Relaxed structures: MgTeO

In MgTeO, every Te atom was replaced by S or Se. Each began in the structure of MgTeO, and the atoms and the lattice relaxed within its symmetry.

MgSO (R3), relaxed in PBE (Quantum ESPRESSO):
{"group": "R3", "cell": {"a": 7.742, "c": 9.578}, "sites": [["Mg", "3a", 0, 0, 0.9677], ["Mg", "9b", 0.1374, 0.771, 0.3337], ["O", "3a", 0, 0, 0.6029], ["O", "9b", 0.0433, 0.7777, 0.8656], ["S", "3a", 0, 0, 0.4215], ["S", "9b", 0.0975, 0.3848, 0.8033]]}

MgSeO (R3), held on the lattice of MgTeO, relaxed in PBE (Quantum ESPRESSO):
{"group": "R3", "cell": {"a": 8.375, "c": 10.427}, "sites": [["Mg", "3a", 0, 0, 0.9528], ["Mg", "9b", 0.126, 0.7363, 0.3358], ["O", "3a", 0, 0, 0.6094], ["O", "9b", 0.0348, 0.7789, 0.8666], ["Se", "3a", 0, 0, 0.4227], ["Se", "9b", 0.0913, 0.3799, 0.8026]]}
